Relaxed structures: In2PBr

In In2PBr, every In atom was replaced by Al or Sc. Each began in the structure of In2PBr, and the atoms and the lattice relaxed within its symmetry.

Sc2PBr (Ima2), held on the lattice of In2PBr, relaxed in PBEsol (Quantum ESPRESSO):
{"group": "Ima2", "cell": {"a": 6.694, "b": 7.835, "c": 8.099}, "sites": [["Br", "4b", 0.25, 0.7292, 0.1415], ["P", "4b", 0.25, 0.147, 0.9501], ["Sc", "4a", 0, 0, 0.1497], ["Sc", "4a", 0, 0, 0.7586]]}
